Computed properties of Na2Bi2S3Te (Cm)

The starting structure is that of NaBiS2 (R-3m), with 1/4 of the S replaced by Te in one ordered arrangement.

GPAW relaxed the cell in PBE, with GPAW's PBE PAW data sets, plane waves to 500 eV, Gaussian smearing of 0.02 eV. That geometry also served for the hybrid PBE0@PBE (GPAW) and RPBE (VASP). A copy was also relaxed with the machine-learned potential PET-MAD-S 1.6.

Computing times, on virtual CPUs of a shared server
Method | k-points | One run
PBE (GPAW) | 6×6×4 | 3.2 min on 2 CPUs
RPBE (VASP) | 6×6×4 | not given
PBE0@PBE (GPAW) | 4×4×2 | 4.3 min on 2 CPUs
PET-MAD-S 1.6 | n/a | under 1 s on 1 CPU
One run is the wall time to compute the 8-atom cell from scratch, at fixed geometry with those k-points, plus any analysis of its bands, orbitals and charges, which differs between methods.

The PBE0@PBE k-mesh misses a band edge, which was reached by a step of 0.21 eV along the PBE bands. Spin-orbit coupling is left out of the properties listed below, though the crystal holds Bi and Te. The formation energy's elemental references include the S8 molecule. In PBE, the valence edge lies off the points of symmetry and was only roughly located, which at times puts the hole mass 10% or more off.

Band gap (eV): PBE gives 1.10, PBE0@PBE gives 2.34, RPBE gives 1.21
Formation energy (eV/atom): PBE gives −0.680, PET-MAD-S 1.6 gives −0.821
Volume per atom (Å³): PBE gives 26.66, PET-MAD-S 1.6 gives 26.11
Bulk modulus (GPa): PBE gives 32, PET-MAD-S 1.6 gives 35
Harmonic-mean electron mass (m_e): PBE gives 0.215, RPBE gives 0.226
Harmonic-mean hole mass (m_e): PBE gives 0.73, RPBE gives 0.75

In PBE the gap is indirect; the valence edge is mainly S p and Te p; the conduction edge is mainly Bi p.

At 0 K, PBE finds no imaginary vibration at the zone centre.

The crystal is monoclinic (Cm). Its primitive cell in POSCAR format:
Na2Bi2S3Te
1.0
7.1378 -2.0874 0.022
7.1378 2.0874 0.022
-1.22 0 7.1534
Na S Te Bi
2 3 1 2
Direct
0.7682 0.7682 0.2374
0.2535 0.2535 0.7752
0.3826 0.3826 0.1213
0.6066 0.6066 0.8618
0.8774 0.8774 0.6317
0.1263 0.1263 0.3769
0.994 0.994 0.987
0.4916 0.4916 0.5086